LiPtCrF6 (P-31c)

The starting structure is that of LiPdAlF6 (P-31c), with Al replaced by Cr, and Pd replaced by Pt.

Method
VASP relaxed the atoms and the lattice in PBE+U, with PBE PAW potentials (Li_sv, F, Cr_pv, Pt), a 520 eV cutoff, Gaussian smearing of 0.05 eV, U = 3.7 eV on Cr d and 5×5×3 k-points along the computed cell's own vectors. r2SCAN was run once at that geometry, with no U, from the same starting spins. Its potential for Cr has the 3p shell in the core. The spins are collinear and spin–orbit coupling is left out, so no moment has an orbital part. An atom's moment is the part within a sphere round it, so the atoms' moments needn't add up to the cell's. In a test, such moments on V to Ni lay typically 0.2 to 0.4 μB from measured ordered moments. In a test, a search of spin orders like the one below ended with antiparallel spins for three in four known antiferromagnets, and with parallel ones for seven in eight ferromagnets.

Computing times, on virtual CPUs of a shared server
Method | k-points | Work | Runs | Total CPU time
PBE+U (VASP) | 5×5×3 | 1 cell of 18 atoms, relaxed | 3 | 2.1 h
r2SCAN (VASP) | 5×5×3 | 1 cell of 18 atoms, fixed geometry | 1 | 93 min
A total includes any relaxation, mostly from another method's geometry, and further runs for band edges, spin states, other properties or references, whose cells and meshes can differ.

The PBE+U formation energy is against the pure elements, each relaxed by the same method but with no U on Cr. It includes the fitted corrections of Wang et al. (2021) that the Materials Project uses: −0.462 eV for each F and −1.999 eV for each Cr. In a test on known compounds, such values lay typically 0.05 eV per atom from measured enthalpies, and over 0.18 in one case of ten. It doesn't show whether the crystal is stable against other compounds.

Structure
The crystal is trigonal (P-31c). Its 18-atom cell in fractional coordinates:
a, b, c = 5.208, 5.208, 9.431 Å; α, β, γ = 90°, 90°, 120°
Li 0.3333 0.6667 0.25
Li 0.6667 0.3333 0.75
F 0.3618 0.3497 0.1367
F 0.6382 0.9878 0.6367
F 0.0122 0.6503 0.6367
F 0.3497 0.3618 0.6367
F 0.6503 0.6382 0.3633
F 0.6503 0.0122 0.1367
F 0.9878 0.6382 0.1367
F 0.9878 0.3497 0.3633
F 0.3497 0.9878 0.8633
F 0.3618 0.0122 0.3633
F 0.6382 0.6503 0.8633
F 0.0122 0.3618 0.8633
Cr 0.6667 0.3333 0.25
Cr 0.3333 0.6667 0.75
Pt 0 0 0
Pt 0 0 0.5

Spin moments in μB, in the same order of atoms:
PBE+U: 0.00 0.00 −0.06 −0.06 −0.06 −0.06 −0.06 −0.06 −0.06 −0.06 −0.06 −0.06 −0.06 −0.06 2.86 2.86 −1.54 −1.54
r2SCAN: 0.00 0.00 −0.04 −0.04 −0.04 −0.04 −0.04 −0.04 −0.04 −0.04 −0.04 −0.04 −0.04 −0.04 2.81 2.81 −1.59 −1.59

Results
Property | Method and value
Net spin moment of the 18-atom cell | PBE+U gives 2.00 μB, r2SCAN gives 2.00 μB
Formation energy | PBE+U gives −2.374 eV/atom
Volume | PBE+U gives 12.30 Å³ per atom

In PBE+U the state given has antiparallel spins that don't cancel, and a gap at the computed k-points. Its spins started with sizes of 4 μB on Cr. The crystal was first relaxed from a start with parallel spins, and one other pattern of signs was then tried at that geometry. The first state is the one given. The other had antiparallel spins that cancel, and lay 565 meV per atom of Cr above it. An order that wasn't tried may lie lower. The relaxation kept the symmetry of the atoms and their starting spins. Any distortions of under 0.02 Å were then averaged out.